Relaxed structures: Li2TaNbO6

Hydrostatic pressure was applied to Li2TaNbO6. The atoms and the lattice relaxed at each pressure.

Li2TaNbO6 (R3), at 2 GPa, relaxed in PBEsol (VASP):
{"group": "R3", "cell": {"a": 5.108, "c": 13.74}, "sites": [["Li", "3a", 0, 0, 0.2822], ["Li", "3a", 0, 0, 0.7793], ["Nb", "3a", 0, 0, 0.4974], ["O", "9b", 0.0447, 0.3455, 0.0646], ["O", "9b", 0.045, 0.7007, 0.5647], ["Ta", "3a", 0, 0, 0.9968]]}

Li2TaNbO6 (R3), at 2 GPa, relaxed in PBE (SIESTA):
{"group": "R3", "cell": {"a": 5.174, "c": 13.871}, "sites": [["Li", "3a", 0, 0, 0.2821], ["Li", "3a", 0, 0, 0.7789], ["Nb", "3a", 0, 0, 0.4986], ["O", "9b", 0.0468, 0.3444, 0.0641], ["O", "9b", 0.0475, 0.7029, 0.5644], ["Ta", "3a", 0, 0, 0.9982]]}

Li2TaNbO6 (R3), at 4 GPa, relaxed in PBEsol (VASP):
{"group": "R3", "cell": {"a": 5.08, "c": 13.688}, "sites": [["Li", "3a", 0, 0, 0.2826], ["Li", "3a", 0, 0, 0.7799], ["Nb", "3a", 0, 0, 0.4973], ["O", "9b", 0.0422, 0.3464, 0.0645], ["O", "9b", 0.0425, 0.6973, 0.5645], ["Ta", "3a", 0, 0, 0.9967]]}

Li2TaNbO6 (R3), at 4 GPa, relaxed in PBE (SIESTA):
{"group": "R3", "cell": {"a": 5.144, "c": 13.812}, "sites": [["Li", "3a", 0, 0, 0.2821], ["Li", "3a", 0, 0, 0.7799], ["Nb", "3a", 0, 0, 0.4985], ["O", "9b", 0.0443, 0.3452, 0.0641], ["O", "9b", 0.045, 0.6994, 0.5643], ["Ta", "3a", 0, 0, 0.9981]]}

Li2TaNbO6 (R3), at 6 GPa, relaxed in PBEsol (VASP):
{"group": "R3", "cell": {"a": 5.054, "c": 13.639}, "sites": [["Li", "3a", 0, 0, 0.2194], ["Li", "3a", 0, 0, 0.717], ["Nb", "3a", 0, 0, 0.5027], ["O", "9b", 0.0126, 0.6391, 0.769], ["O", "9b", 0.0138, 0.3734, 0.269], ["Ta", "3a", 0, 0, 0.0033]]}

Li2TaNbO6 (R3), at 6 GPa, relaxed in PBE (SIESTA):
{"group": "R3", "cell": {"a": 5.118, "c": 13.755}, "sites": [["Li", "3a", 0, 0, 0.2198], ["Li", "3a", 0, 0, 0.7175], ["Nb", "3a", 0, 0, 0.5016], ["O", "9b", 0.0127, 0.3753, 0.2693], ["O", "9b", 0.013, 0.6371, 0.7692], ["Ta", "3a", 0, 0, 0.002]]}

Li2TaNbO6 (R3), at 8 GPa, relaxed in PBEsol (VASP):
{"group": "R3", "cell": {"a": 5.03, "c": 13.592}, "sites": [["Li", "3a", 0, 0, 0.2835], ["Li", "3a", 0, 0, 0.7813], ["Nb", "3a", 0, 0, 0.4973], ["O", "9b", 0.038, 0.348, 0.0642], ["O", "9b", 0.038, 0.6912, 0.5641], ["Ta", "3a", 0, 0, 0.9967]]}

Li2TaNbO6 (R3), at 8 GPa, relaxed in r2SCAN (our DFT code):
{"group": "R3", "cell": {"a": 5.031, "c": 13.637}, "sites": [["Li", "3a", 0, 0, 0.2838], ["Li", "3a", 0, 0, 0.7814], ["Nb", "3a", 0, 0, 0.4982], ["O", "9b", 0.0369, 0.3468, 0.0637], ["O", "9b", 0.0374, 0.6904, 0.5639], ["Ta", "3a", 0, 0, 0.9975]]}

Li2TaNbO6 (R3), at 8 GPa, relaxed in PBE (SIESTA):
{"group": "R3", "cell": {"a": 5.092, "c": 13.703}, "sites": [["Li", "3a", 0, 0, 0.283], ["Li", "3a", 0, 0, 0.7805], ["Nb", "3a", 0, 0, 0.4984], ["O", "9b", 0.0398, 0.3468, 0.0639], ["O", "9b", 0.0402, 0.6931, 0.5641], ["Ta", "3a", 0, 0, 0.9979]]}
